Computed properties of V3Cr2C2N3 (R3m)

This crystal was built from Ti3Cr2C2N3 (R3m; itself made from TiN by substitution) by replacing Ti by V.

PBEsol: plane-wave DFT (VASP), gave the structure
MACE-MPA-0: machine-learned potential, relaxed for itself

Computing times, on virtual CPUs of a shared Intel Xeon server
Method | k-points | One run
PBEsol (VASP) | 12×12×12 | not given
r2SCAN (VASP) | 12×12×12 | not given
MACE-MPA-0 | n/a | under 1 s on 1 CPU
PBEsol+DMFT (w2dynamics) | 14×14×14 | 23 min on 16 CPUs
One run is the wall time to compute the 10-atom cell from scratch, at fixed geometry with those k-points, plus any analysis of its bands, orbitals and charges, which differs between methods. DMFT's k-points and times are for primitive cells, which can have fewer atoms, and one run covers its bands and all the iterations of its loop.

A machine-learned potential finds that this structure, once disturbed, distorts and gains at least 16 meV per atom. The formation energy's elemental references include diamond-cubic C. The density of states is a broadened average over interpolated bands, and can be 20% or more from the value at the Fermi level itself. The spins were started parallel, and another order may lie lower.

Property | PBEsol | MACE-MPA-0
Formation energy (eV/atom) | −0.663 | −0.597
Spin moment per atom (μB) | 0.37 | n/a
Volume per atom (Å³) | 8.53 | 8.60
Density of states at E_F (states/eV per atom) | 0.80 | n/a

It has no band gap in PBEsol, and the states at the Fermi level are mainly V d and Cr d. Dynamical mean-field theory (PBEsol+DMFT in w2dynamics; U = 5.7 eV and J = 0.7 eV on Cr d; U = 5.8 eV and J = 0.64 eV on V d; a static U of 6 eV on N p) describes the paramagnet at 600 K. Such results depend on U and J, and some true Mott insulators stay metals. The paramagnet is a bad metal, in which d electrons of Cr scatter too strongly to form quasiparticles, so it has no mass enhancement. It has unscreened d moments of up to 2.4 μB.

At 0 K, MACE-MPA-0 finds it unstable, with imaginary vibration at the zone centre (down to 57i cm⁻¹).

The crystal is trigonal (R3m). Its primitive cell in POSCAR format:
V3Cr2C2N3
1.0
1.4487 2.5092 0
-1.4487 2.5092 0
0 -1.6728 11.7292
C N V Cr
2 3 3 2
Direct
0.9015 0.9015 0.7046
0.5001 0.5001 0.5004
0.3016 0.3016 0.9049
0.0991 0.0991 0.2972
0.6996 0.6996 0.0987
0.2002 0.2002 0.6007
0.8002 0.8002 0.4006
0.3987 0.3987 0.1962
0.9999 0.9999 0.9998
0.5989 0.5989 0.7967